Relaxed structures: Cu2InAlS4

Films of Cu2InAlS4 with (100) faces were cut to different thicknesses. Each has the bulk's composition, and bare surfaces. Indices refer to the conventional cell of the ordered crystal (I-42m). On the tetragonal axes of the simpler crystal in which Al and In aren't told apart, (100) is of the type {110}. The in-plane lattice was held at the bulk's, and all atoms relaxed.

Cu2InAlS4 (I-42m), relaxed in PBEsol (GPAW):
{"group": "I-42m", "cell": {"a": 5.392, "c": 10.685}, "sites": [["Al", "2b", 0, 0, 0.5], ["Cu", "4d", 0, 0.5, 0.25], ["In", "2a", 0, 0, 0], ["S", "8i", 0.2333, 0.2333, 0.3671]]}

The (100) surface of Cu2InAlS4 (I-42m), 5.4 Å film, relaxed in r2SCAN (VASP):
16
Lattice="10.7359 0 0 0 5.4135 0 0 0 18.2028" pbc="T T F"
S 0.754 0.811 6.579
S 9.982 4.603 6.579
In 5.368 2.707 7.215
Al 0 2.707 7.839
Cu 2.128 0.21 8.142
Cu 8.608 5.203 8.142
S 3.937 1.072 9.006
S 6.799 4.341 9.006
S 9.305 1.634 9.197
S 1.431 3.779 9.197
Cu 7.496 2.497 10.061
Cu 3.24 2.917 10.061
Al 5.368 0 10.364
In 0 0 10.987
S 6.122 1.896 11.623
S 4.614 3.517 11.623

The (100) surface of Cu2InAlS4 (I-42m), 5.4 Å film, relaxed in PBEsol (GPAW):
16
Lattice="10.6843 0 0 0 5.392 0 0 0 18.2028" pbc="T T F"
S 0.754 0.803 6.562
S 9.93 4.589 6.562
In 5.342 2.696 7.232
Al 0 2.696 7.834
Cu 2.1 0.226 8.154
Cu 8.584 5.166 8.154
S 3.917 1.086 8.993
S 6.767 4.306 8.993
S 9.26 1.61 9.209
S 1.425 3.782 9.209
Cu 7.443 2.47 10.049
Cu 3.242 2.922 10.049
Al 5.342 0 10.369
In 0 0 10.971
S 6.096 1.893 11.64
S 4.588 3.499 11.64

The (100) surface of Cu2InAlS4 (I-42m), 8.1 Å film, relaxed in r2SCAN (VASP):
24
Lattice="10.7359 0 0 0 5.4135 0 0 0 20.8962" pbc="T T F"
S 0.769 0.825 6.6
S 9.967 4.588 6.6
In 5.368 2.707 7.142
Al 0 2.707 7.827
Cu 2.247 0.348 8.154
Cu 8.489 5.066 8.154
S 4.061 1.254 9.068
S 9.235 1.57 9.113
S 1.501 3.843 9.113
S 6.675 4.16 9.068
In 0 0 10.448
Al 5.368 0 10.448
Cu 3.024 2.707 10.448
Cu 7.712 2.707 10.448
S 6.675 1.254 11.829
S 1.501 1.57 11.783
S 9.235 3.843 11.783
S 4.061 4.16 11.829
Cu 8.489 0.348 12.742
Cu 2.247 5.066 12.742
Al 0 2.707 13.07
In 5.368 2.707 13.754
S 9.967 0.825 14.296
S 0.769 4.588 14.296

The (100) surface of Cu2InAlS4 (I-42m), 8.1 Å film, relaxed in PBEsol (GPAW):
24
Lattice="10.6843 0 0 0 5.392 0 0 0 20.8962" pbc="T T F"
S 0.761 0.814 6.596
S 9.924 4.578 6.596
In 5.342 2.696 7.147
Al 0 2.696 7.845
Cu 2.207 0.362 8.18
Cu 8.477 5.03 8.18
S 4.035 1.26 9.056
S 9.17 1.557 9.13
S 1.514 3.835 9.13
S 6.65 4.132 9.056
In 0 0 10.448
Al 5.342 0 10.448
Cu 3.015 2.696 10.448
Cu 7.67 2.696 10.448
S 6.65 1.26 11.841
S 1.514 1.557 11.767
S 9.17 3.835 11.767
S 4.035 4.132 11.841
Cu 8.477 0.362 12.716
Cu 2.207 5.03 12.716
Al 0 2.696 13.052
In 5.342 2.696 13.749
S 9.924 0.814 14.3
S 0.761 4.578 14.3

The (100) surface of Cu2InAlS4 (I-42m), 10.8 Å film, relaxed in r2SCAN (VASP):
32
Lattice="10.7359 0 0 0 5.4135 0 0 0 23.5896" pbc="T T F"
S 0.77 0.819 6.566
S 9.966 4.595 6.566
In 5.368 2.707 7.158
Al 0 2.707 7.794
Cu 2.217 0.318 8.131
Cu 8.519 5.095 8.131
S 4.008 1.238 9.057
S 9.256 1.594 9.102
S 1.48 3.819 9.102
S 6.728 4.175 9.057
In 0 0 10.44
Al 5.368 0 10.363
Cu 2.798 2.546 10.48
Cu 7.938 2.867 10.48
S 6.749 1.292 11.66
S 3.987 4.122 11.66
S 1.381 1.415 11.929
S 9.355 3.998 11.929
Cu 8.166 0.16 13.109
In 5.368 2.707 13.15
Cu 2.57 5.253 13.109
Al 0 2.707 13.227
S 3.888 1.112 14.488
S 9.376 1.468 14.532
S 1.36 3.945 14.532
S 6.848 4.301 14.488
Cu 7.585 2.388 15.458
Cu 3.151 3.025 15.458
Al 5.368 0 15.796
In 0 0 16.431
S 6.138 1.888 17.024
S 4.598 3.525 17.024

The (100) surface of Cu2InAlS4 (I-42m), 10.8 Å film, relaxed in PBEsol (GPAW):
32
Lattice="10.6843 0 0 0 5.392 0 0 0 23.5896" pbc="T T F"
S 0.768 0.805 6.577
S 9.916 4.587 6.577
In 5.342 2.696 7.176
Al 0 2.696 7.812
Cu 2.19 0.328 8.171
Cu 8.494 5.064 8.171
S 3.988 1.247 9.061
S 9.188 1.588 9.12
S 1.497 3.804 9.12
S 6.697 4.145 9.061
In 0 0 10.42
Al 5.342 0 10.383
Cu 2.79 2.53 10.49
Cu 7.894 2.862 10.49
S 6.733 1.298 11.674
S 3.952 4.094 11.674
S 1.391 1.398 11.915
S 9.294 3.994 11.915
Cu 8.132 0.166 13.099
Cu 2.552 5.226 13.099
Al 0 2.696 13.207
In 5.342 2.696 13.169
S 3.846 1.108 14.47
S 9.33 1.449 14.529
S 1.354 3.943 14.529
S 6.839 4.284 14.47
Cu 7.533 2.368 15.419
Cu 3.152 3.024 15.419
Al 5.342 0 15.778
In 0 0 16.413
S 6.11 1.891 17.012
S 4.574 3.501 17.012

The (100) surface of Cu2InAlS4 (I-42m), 13.5 Å film, relaxed in r2SCAN (VASP):
40
Lattice="10.7359 0 0 0 5.4135 0 0 0 26.2831" pbc="T T F"
S 0.768 0.823 6.566
S 9.967 4.591 6.566
In 5.368 2.707 7.135
Al 0 2.707 7.797
Cu 2.216 0.334 8.134
Cu 8.52 5.079 8.134
S 4.016 1.252 9.047
S 6.72 4.161 9.047
S 9.261 1.58 9.103
S 1.475 3.833 9.103
Al 5.368 0 10.35
In 0 0 10.455
Cu 2.834 2.59 10.462
Cu 7.902 2.824 10.462
S 6.739 1.257 11.672
S 3.997 4.156 11.672
S 1.422 1.436 11.904
S 9.314 3.978 11.904
Cu 2.736 0 13.142
Cu 8 0 13.142
Al 0 2.707 13.142
In 5.368 2.707 13.142
S 9.314 1.436 14.379
S 1.422 3.978 14.379
S 3.997 1.257 14.611
S 6.739 4.156 14.611
In 0 0 15.829
Cu 7.902 2.59 15.821
Cu 2.834 2.824 15.821
Al 5.368 0 15.933
S 6.72 1.252 17.237
S 1.475 1.58 17.18
S 9.261 3.833 17.18
S 4.016 4.161 17.237
Cu 8.52 0.334 18.149
Cu 2.216 5.079 18.149
Al 0 2.707 18.487
In 5.368 2.707 19.148
S 9.967 0.823 19.717
S 0.768 4.591 19.717

The (100) surface of Cu2InAlS4 (I-42m), 13.5 Å film, relaxed in PBEsol (GPAW):
40
Lattice="10.6843 0 0 0 5.392 0 0 0 26.2831" pbc="T T F"
S 0.765 0.809 6.575
S 9.919 4.583 6.575
In 5.342 2.696 7.153
Al 0 2.696 7.819
Cu 2.191 0.34 8.167
Cu 8.493 5.052 8.167
S 3.991 1.263 9.05
S 9.195 1.57 9.127
S 1.489 3.822 9.127
S 6.693 4.129 9.05
Al 5.342 0 10.364
In 0 0 10.452
Cu 2.819 2.568 10.481
Cu 7.865 2.824 10.481
S 6.727 1.258 11.684
S 3.957 4.134 11.684
S 1.432 1.42 11.903
S 9.252 3.972 11.903
Cu 2.725 0 13.142
Cu 7.96 0 13.142
Al 0 2.696 13.142
In 5.342 2.696 13.142
S 9.252 1.42 14.38
S 1.432 3.972 14.38
S 3.957 1.258 14.599
S 6.727 4.134 14.599
In 0 0 15.831
Cu 7.865 2.568 15.802
Cu 2.819 2.824 15.802
Al 5.342 0 15.919
S 6.693 1.263 17.233
S 1.489 1.57 17.156
S 9.195 3.822 17.156
S 3.991 4.129 17.233
Cu 8.493 0.34 18.116
Cu 2.191 5.052 18.116
Al 0 2.696 18.464
In 5.342 2.696 19.13
S 9.919 0.809 19.708
S 0.765 4.583 19.708
